Computed properties of Mg2Sn3O5 (R3m)

This crystal was derived from Mg2Zn3O5 (R3m; itself made from ZnO by substitution) by replacing Zn by Sn.

The geometry is from PBEsol (VASP, 520 eV cutoff) under symmetry constraints. Values from the machine-learned potential SevenNet-0+D3(BJ) follow a separate relaxation.

Computing times, on virtual CPUs of a shared server
Method | k-points | One run
PBEsol (VASP) | 9×9×9 | 3 min on 4 CPUs
r2SCAN (VASP) | 9×9×9 | 14 min on 16 CPUs
SevenNet-0+D3(BJ) | n/a | under 1 s on 1 CPU
One run is the wall time to compute the 10-atom cell from scratch, at fixed geometry with those k-points, plus any analysis of its bands, orbitals and charges, which differs between methods.

The cell's proportions changed by 22% as it relaxed. A machine-learned potential finds that this structure, once disturbed, distorts and gains at least 113 meV per atom.

The crystal is trigonal (R3m). Its primitive cell in extended XYZ format, in Å:
10
Lattice="0 1.6464 -2.8516 0 -3.2928 0 -16.3264 0 1.9011" pbc="T T T"
O -15.005 -1.646 0.951
O -12.474 0 0
O -8.677 -1.646 -0.951
O -6.151 0 -1.901
O -2.367 0 0
Mg -12.946 -1.646 0.951
Mg -6.618 -1.646 -0.951
Sn -16.196 -1.646 -0.951
Sn -9.872 0 0
Sn -3.571 0 -1.901

Mg has 4 O at 1.96 to 2.06 Å; Sn has 4 O at 2.24 to 2.60 Å.

Method | Formation energy (eV/atom) | Volume per atom (Å³)
PBEsol | −1.603 | 15.33
SevenNet-0+D3(BJ) | −1.645 | 15.43

It has no band gap in PBEsol. Local-orbital PBE in the program SIESTA disagrees on the volume per atom, giving 16.58 Å³.

At 0 K, SevenNet-0+D3(BJ) finds it unstable, with imaginary vibration at the zone centre (down to 31i cm⁻¹).